Relaxed structures: MgCu2

One point defect at a time was put into MgCu2: Mg vacancy; Cu vacancy; O interstitial. The perfect cell has 24 atoms. Its lattice was held, and the atoms relaxed.

A neutral Mg vacancy in MgCu2 (Fd-3m), 24-atom cell, relaxed in r2SCAN (VASP):
{"group": "P-43m", "cell": {"a": 6.962}, "sites": [["Cu", "4e", 0.1239, 0.1239, 0.1239], ["Cu", "12i", 0.1192, 0.3716, 0.3716], ["Mg", "3d", 0, 0, 0.5], ["Mg", "4e", 0.2667, 0.2667, 0.7333]]}
